Crystal record: LiAgIn2 (F-43m)

This crystal was derived from LiMgIn2 (F-43m; itself made from LiIn by substitution) by replacing Mg by Ag.

How was it computed?
We optimised the atoms and lattice with plane-wave PBEsol in VASP, keeping the symmetry. For comparison we relaxed it with the machine-learned potential PET-MAD-S 1.6.

Computing times, on virtual CPUs of a shared server
Method | k-points | One run
PBEsol (VASP) | 10×10×10 | 51 s on 1 CPU
PET-MAD-S 1.6 | n/a | under 1 s on 1 CPU
One run is the wall time to compute the 4-atom cell from scratch, at fixed geometry with those k-points, plus any analysis of its bands, orbitals and charges, which differs between methods.

A machine-learned potential finds that this structure, once disturbed, distorts and gains at least 69 meV per atom. The density of states is a broadened average over interpolated bands, and can be 20% or more from the value at the Fermi level itself. The Fermi velocity is from interpolated bands, which at times puts it 10 to 20% too low.

Where are the atoms?
The crystal is cubic (F-43m). Its primitive cell in fractional coordinates:
a, b, c = 4.815, 4.815, 4.815 Å; α, β, γ = 60°, 60°, 60°
Li 0.5 0.5 0.5
Ag 0.25 0.25 0.25
In 0 0 0
In 0.75 0.75 0.75

What is known of its stability?
At 0 K, PET-MAD-S 1.6 finds almost no stiffness against one strain.

What does the calculation predict?
Property | PBEsol | PET-MAD-S 1.6
Formation energy (eV/atom) | −0.142 | −0.160
Volume per atom (Å³) | 19.73 | 20.12
Density of states at E_F (states/eV per atom) | 0.27 | n/a
Mean Fermi velocity (10⁵ m/s) | 11.0 | n/a

It has no band gap in PBEsol. Local-orbital revPBE in the program SIESTA disagrees on the volume per atom, giving 21.75 Å³.